Relaxed structures: Sr2Pd3CuZn4

The amount of Al in Sr2Pd3CuZn4 was varied, by putting it in place of one Zn atom (site 1 of 3) in cells of 20 and 10 atoms. In each cell the atoms and the lattice relaxed.

Sr2Pd3CuZn4 (P-4m2), relaxed in r2SCAN+SOC:
{"group": "P-4m2", "cell": {"a": 4.327, "c": 10.388}, "sites": [["Cu", "1b", 0.5, 0.5, 0], ["Pd", "1a", 0, 0, 0], ["Pd", "2g", 0, 0.5, 0.6312], ["Sr", "2g", 0, 0.5, 0.2456], ["Zn", "1c", 0.5, 0.5, 0.5], ["Zn", "1d", 0, 0, 0.5], ["Zn", "2g", 0, 0.5, 0.8768]]}

Al substituting for Zn (site 1 of 3) in Sr2Pd3CuZn4 (P-4m2), 12.5% Al, relaxed in r2SCAN (doubtful):
{"group": "I-42m", "cell": {"a": 6.137, "c": 20.746}, "sites": [["Al", "2a", 0, 0, 0], ["Cu", "4e", 0, 0, 0.2506], ["Pd", "4d", 0, 0.5, 0.25], ["Pd", "8i", 0.2452, 0.2452, 0.9355], ["Sr", "8i", 0.2493, 0.2493, 0.6279], ["Zn", "2b", 0, 0, 0.5], ["Zn", "4c", 0, 0.5, 0], ["Zn", "8i", 0.2494, 0.2494, 0.8117]]}

Al substituting for Zn (site 1 of 3) in Sr2Pd3CuZn4 (P-4m2), 12.5% Al, relaxed in PBEsol:
{"group": "I-42m", "cell": {"a": 6.057, "c": 20.79}, "sites": [["Al", "2a", 0, 0, 0], ["Cu", "4e", 0, 0, 0.2506], ["Pd", "4d", 0, 0.5, 0.25], ["Pd", "8i", 0.2453, 0.2453, 0.9346], ["Sr", "8i", 0.2491, 0.2491, 0.6278], ["Zn", "2b", 0, 0, 0.5], ["Zn", "4c", 0, 0.5, 0], ["Zn", "8i", 0.2492, 0.2492, 0.8124]]}

Al substituting for Zn (site 1 of 3) in Sr2Pd3CuZn4 (P-4m2), 12.5% Al, relaxed in r2SCAN+SOC:
{"group": "I-42m", "cell": {"a": 6.136, "c": 20.747}, "sites": [["Al", "2a", 0, 0, 0], ["Cu", "4e", 0, 0, 0.2506], ["Pd", "4d", 0, 0.5, 0.25], ["Pd", "8i", 0.2452, 0.2452, 0.9356], ["Sr", "8i", 0.2493, 0.2493, 0.6279], ["Zn", "2b", 0, 0, 0.5], ["Zn", "4c", 0, 0.5, 0], ["Zn", "8i", 0.2495, 0.2495, 0.8117]]}

Al substituting for Zn (site 1 of 3) in Sr2Pd3CuZn4 (P-4m2), 12.5% Al, relaxed in HSE06:
{"group": "I-42m", "cell": {"a": 6.234, "c": 20.711}, "sites": [["Al", "2a", 0, 0, 0], ["Cu", "4e", 0, 0, 0.2507], ["Pd", "4d", 0, 0.5, 0.25], ["Pd", "8i", 0.2427, 0.2427, 0.9368], ["Sr", "8i", 0.2493, 0.2493, 0.6275], ["Zn", "2b", 0, 0, 0.5], ["Zn", "4c", 0, 0.5, 0], ["Zn", "8i", 0.2494, 0.2494, 0.8121]]}

Al substituting for Zn (site 1 of 3) in Sr2Pd3CuZn4 (P-4m2), 25% Al, relaxed in r2SCAN:
10
Lattice="4.3739 0 0 0 4.3739 0 0 0 10.245" pbc="T T T"
Pd 0 0 0
Cu 2.187 2.187 0
Zn 2.187 0 1.244
Sr 0 2.187 2.46
Pd 2.187 0 3.823
Zn 0 0 5.122
Al 2.187 2.187 5.122
Pd 0 2.187 6.422
Sr 2.187 0 7.785
Zn 0 2.187 9.001

Al substituting for Zn (site 1 of 3) in Sr2Pd3CuZn4 (P-4m2), 25% Al, relaxed in PBEsol:
10
Lattice="4.3189 0 0 0 4.3189 0 0 0 10.2605" pbc="T T T"
Pd 0 0 0
Cu 2.159 2.159 0
Zn 2.159 0 1.262
Sr 0 2.159 2.469
Pd 2.159 0 3.811
Zn 0 0 5.13
Al 2.159 2.159 5.13
Pd 0 2.159 6.45
Sr 2.159 0 7.792
Zn 0 2.159 8.999

Al substituting for Zn (site 1 of 3) in Sr2Pd3CuZn4 (P-4m2), 25% Al, relaxed in r2SCAN+SOC:
10
Lattice="4.3717 0 0 0 4.3717 0 0 0 10.2502" pbc="T T T"
Pd 0 0 0
Cu 2.186 2.186 0
Zn 2.186 0 1.245
Sr 0 2.186 2.463
Pd 2.186 0 3.824
Zn 0 0 5.125
Al 2.186 2.186 5.125
Pd 0 2.186 6.426
Sr 2.186 0 7.787
Zn 0 2.186 9.005

Al substituting for Zn (site 1 of 3) in Sr2Pd3CuZn4 (P-4m2), 25% Al, relaxed in HSE06:
10
Lattice="4.4404 0 0 0 4.4404 0 0 0 10.206" pbc="T T T"
Pd 0 0 0
Cu 2.22 2.22 0
Zn 2.22 0 1.249
Sr 0 2.22 2.457
Pd 2.22 0 3.844
Zn 0 0 5.103
Al 2.22 2.22 5.103
Pd 0 2.22 6.362
Sr 2.22 0 7.749
Zn 0 2.22 8.957
